Relaxed structures: In3NP2

One point defect at a time was put into In3NP2: N vacancy (site 1 of 2); In vacancy (site 4 of 6). The perfect cell has 36 atoms. Its lattice was held, and the atoms relaxed.

In3NP2 (Cm), relaxed in PBEsol:
{"group": "Cm", "cell": {"a": 16.949, "b": 3.938, "c": 7.97, "beta": 103.44}, "sites": [["In", "2a", 0.0085, 0, 0.0266], ["In", "2a", 0.1494, 0.5, 0.8585], ["In", "2a", 0.1633, 0.5, 0.3009], ["In", "2a", 0.325, 0, 0.671], ["In", "2a", 0.3581, 0, 0.1661], ["In", "2a", 0.4899, 0.5, 0.4705], ["N", "2a", 0.0761, 0.5, 0.0516], ["N", "2a", 0.4253, 0.5, 0.1997], ["P", "2a", 0.0829, 0.5, 0.5335], ["P", "2a", 0.2442, 0, 0.8951], ["P", "2a", 0.2576, 0, 0.3574], ["P", "2a", 0.4194, 0.5, 0.7191]]}

In3NP2 (Cm), relaxed in r2SCAN+rVV10:
{"group": "Cm", "cell": {"a": 16.936, "b": 3.943, "c": 7.985, "beta": 103.46}, "sites": [["In", "2a", 0.0088, 0, 0.0273], ["In", "2a", 0.149, 0.5, 0.8578], ["In", "2a", 0.1635, 0.5, 0.3009], ["In", "2a", 0.3251, 0, 0.6713], ["In", "2a", 0.3582, 0, 0.1654], ["In", "2a", 0.4896, 0.5, 0.4704], ["N", "2a", 0.0761, 0.5, 0.0519], ["N", "2a", 0.4253, 0.5, 0.1996], ["P", "2a", 0.0827, 0.5, 0.5327], ["P", "2a", 0.244, 0, 0.8947], ["P", "2a", 0.258, 0, 0.3578], ["P", "2a", 0.4196, 0.5, 0.72]]}

A neutral N vacancy (site 1 of 2) in In3NP2 (Cm), 36-atom cell, relaxed in r2SCAN:
35
Lattice="1.8223 -3.956 -7.7991 -8.5033 -5.9339 0.036 -8.5033 5.9339 0.036" pbc="T T T"
In -6.488 -5.949 -7.645
In -6.577 -1.966 -7.558
In -6.584 1.957 -7.597
N -5.463 -7.924 -7.386
N -5.462 -3.968 -7.366
N -5.459 0.002 -7.386
In -0.892 -2.173 -6.426
In -9.411 -0.013 -6.429
In -9.4 -3.763 -6.338
N -8.272 1.875 -6.184
N -8.263 -1.881 -6.144
In -4.431 0.003 -5.456
In -4.503 -3.98 -5.388
In -13.021 -1.951 -5.368
P -2.99 -2.008 -4.979
P -11.514 -3.913 -4.925
P -11.475 -0.004 -4.934
In -7.929 -5.909 -4.437
In -7.653 1.969 -4.071
In -7.635 -1.953 -4.041
P -6.332 -4.052 -3.624
P -14.85 -1.866 -3.6
P -6.173 0.016 -3.574
In -10.882 -3.982 -2.497
In -2.361 -1.973 -2.547
In -10.882 0.019 -2.494
P -9.336 -5.936 -2.225
P -9.386 -1.976 -2.151
P -9.348 1.977 -2.15
In -5.683 -4.003 -1.111
In -14.206 -1.948 -1.081
In -5.644 0.007 -1.046
P -4.152 -2.008 -0.794
P -4.137 2.011 -0.756
P -12.615 -0.01 -0.69

A neutral N vacancy (site 1 of 2) in In3NP2 (Cm), 36-atom cell, relaxed in PBEsol:
35
Lattice="1.8179 -3.9385 -7.7602 -8.4745 -5.9076 0.0376 -8.4744 5.9075 0.0379" pbc="T T T"
In -6.487 -5.923 -7.589
In -6.554 1.948 -7.56
In -6.549 -1.959 -7.521
N -5.442 0.001 -7.35
N -5.45 -7.892 -7.347
N -5.448 -3.948 -7.324
In -0.883 -2.163 -6.395
In -9.374 -0.016 -6.392
In -9.36 -3.746 -6.301
N -8.239 1.868 -6.154
N -8.227 -1.876 -6.107
In -4.489 -3.963 -5.356
In -4.408 0.003 -5.432
In -12.979 -1.942 -5.337
P -2.973 -2 -4.956
P -11.469 -3.893 -4.9
P -11.433 -0.004 -4.911
In -7.919 -5.881 -4.449
In -7.599 -1.943 -4.011
In -7.62 1.96 -4.048
P -6.317 -4.05 -3.601
P -14.808 -1.842 -3.582
P -6.136 0.019 -3.547
In -10.842 -3.969 -2.48
In -2.353 -1.961 -2.531
In -10.849 0.018 -2.479
P -9.29 -5.911 -2.226
P -9.356 -1.967 -2.14
P -9.316 1.968 -2.141
In -5.671 -3.988 -1.1
In -14.161 -1.936 -1.076
In -5.626 0.005 -1.026
P -4.139 -2.004 -0.785
P -12.571 -0.011 -0.675
P -4.123 2.007 -0.749

A neutral N vacancy (site 1 of 2) in In3NP2 (Cm), 36-atom cell, relaxed in r2SCAN+rVV10:
35
Lattice="1.8201 -3.9435 -7.775 -8.4678 -5.9152 0.0418 -8.4678 5.9152 0.0418" pbc="T T T"
In -6.483 -5.933 -7.594
In -6.546 1.95 -7.569
In -6.541 -1.962 -7.526
N -5.443 -7.899 -7.356
N -5.434 0.001 -7.359
N -5.445 -3.959 -7.332
In -0.863 -2.153 -6.413
In -9.361 -0.013 -6.406
In -9.342 -3.758 -6.313
N -8.229 1.87 -6.163
N -8.22 -1.875 -6.116
In -4.476 -3.966 -5.366
In -4.401 0.001 -5.439
In -12.959 -1.946 -5.343
P -2.96 -2.001 -4.968
P -11.453 -3.901 -4.905
P -11.417 -0.004 -4.913
In -7.899 -5.887 -4.431
In -7.619 1.961 -4.054
In -7.602 -1.944 -4.017
P -6.301 -4.041 -3.607
P -14.786 -1.855 -3.583
P -6.135 0.018 -3.557
In -10.841 -3.971 -2.481
In -2.353 -1.966 -2.537
In -10.841 0.019 -2.477
P -9.289 -5.917 -2.216
P -9.348 -1.971 -2.131
P -9.305 1.97 -2.134
In -5.669 -3.99 -1.101
In -14.151 -1.941 -1.072
In -5.632 0.004 -1.033
P -4.138 -2.003 -0.789
P -12.566 -0.01 -0.673
P -4.125 2.004 -0.748

A neutral In vacancy (site 4 of 6) in In3NP2 (Cm), 36-atom cell, relaxed in r2SCAN:
35
Lattice="1.8223 -3.956 -7.7991 -8.5033 -5.9339 0.036 -8.5033 5.9339 0.036" pbc="T T T"
In -6.597 -6.104 -7.62
N -5.216 -3.891 -7.605
In -6.514 -1.956 -7.62
In -15.003 -3.952 -7.53
N -5.339 -7.915 -7.427
N -5.406 -0.016 -7.296
In -9.283 -0.043 -6.773
In -9.337 -3.997 -6.482
In -0.953 -2.091 -6.399
N -8.293 -6.01 -6.226
N 0.268 -3.978 -6.238
N -8.207 -2.041 -6.216
In -4.333 -3.966 -5.452
In -12.884 -2.006 -5.413
In -4.444 -0.07 -5.3
P -11.327 -0.036 -5.171
P -11.422 -4.014 -4.944
P -2.927 -2.011 -4.684
In -7.705 -6.009 -4.095
In -7.655 -1.999 -4.092
In -7.642 1.944 -4.089
P -6.195 -4.012 -3.693
P -14.67 -2.005 -3.568
P -6.226 -0.019 -3.319
In -10.798 -0.049 -2.641
In -10.924 -4.129 -2.464
P -9.407 -2.106 -2.19
P -9.328 1.94 -2.18
P -9.352 -6.068 -2.125
In -2.529 -2.103 -2.027
In -5.519 -3.775 -1.142
In -14.149 -2.036 -1.008
P -5.775 -0.2 -0.894
P -12.582 0 -0.834
P -4.345 1.648 -0.763

A neutral In vacancy (site 4 of 6) in In3NP2 (Cm), 36-atom cell, relaxed in PBEsol:
35
Lattice="1.8179 -3.9385 -7.7602 -8.4745 -5.9076 0.0376 -8.4744 5.9075 0.0379" pbc="T T T"
In -6.556 -6.049 -7.581
N -5.207 -3.894 -7.569
In -6.486 -1.951 -7.586
In -14.944 -3.928 -7.497
N -5.314 -7.872 -7.398
N -5.387 -0.015 -7.257
In -9.243 -0.042 -6.724
In -9.302 -3.977 -6.448
In -0.94 -2.077 -6.369
N -8.26 -5.979 -6.197
N 0.272 -3.964 -6.211
N -8.178 -2.025 -6.185
In -4.321 -3.945 -5.434
In -12.839 -1.996 -5.385
In -4.427 -0.072 -5.27
P -11.288 -0.034 -5.147
P -11.38 -3.995 -4.915
P -2.91 -2.003 -4.652
In -7.686 -5.982 -4.07
In -7.624 -1.992 -4.066
In -7.614 1.939 -4.065
P -6.166 -3.999 -3.663
P -14.614 -1.992 -3.543
P -6.198 -0.018 -3.281
In -10.758 -0.05 -2.629
In -10.893 -4.119 -2.441
P -9.376 -2.103 -2.18
P -0.862 -0.157 -2.153
P -9.308 1.946 -2.174
In -2.569 -2.101 -2.011
In -5.483 -3.738 -1.132
In -14.099 -2.028 -0.995
P -5.747 -0.221 -0.904
P -12.539 0.005 -0.829
P -4.34 1.627 -0.751

A neutral In vacancy (site 4 of 6) in In3NP2 (Cm), 36-atom cell, relaxed in r2SCAN+rVV10:
35
Lattice="1.8201 -3.9435 -7.775 -8.4678 -5.9152 0.0418 -8.4678 5.9152 0.0418" pbc="T T T"
In -6.551 -6.063 -7.587
N -5.202 -3.897 -7.577
In -6.479 -1.953 -7.592
In -14.924 -3.929 -7.5
N -5.304 -7.88 -7.407
N -5.383 -0.016 -7.267
In -9.23 -0.039 -6.745
In -9.29 -3.985 -6.459
In -0.936 -2.081 -6.38
N -8.252 -5.991 -6.203
N 0.278 -3.965 -6.222
N -8.169 -2.031 -6.193
In -4.315 -3.954 -5.435
In -12.821 -1.998 -5.39
In -4.422 -0.072 -5.279
P -11.268 -0.033 -5.153
P -11.366 -4.002 -4.92
P -2.906 -2.007 -4.664
In -7.678 -5.991 -4.072
In -7.627 -1.996 -4.072
In -7.608 1.939 -4.07
P -6.165 -4.002 -3.673
P -14.599 -1.997 -3.547
P -6.196 -0.023 -3.294
In -10.755 -0.052 -2.627
In -10.885 -4.122 -2.442
P -9.37 -2.104 -2.171
P -0.853 -0.148 -2.151
P -9.292 1.938 -2.168
In -2.549 -2.105 -2.012
In -5.476 -3.73 -1.134
In -14.092 -2.029 -0.993
P -5.752 -0.218 -0.893
P -12.535 0.006 -0.823
P -4.336 1.632 -0.75
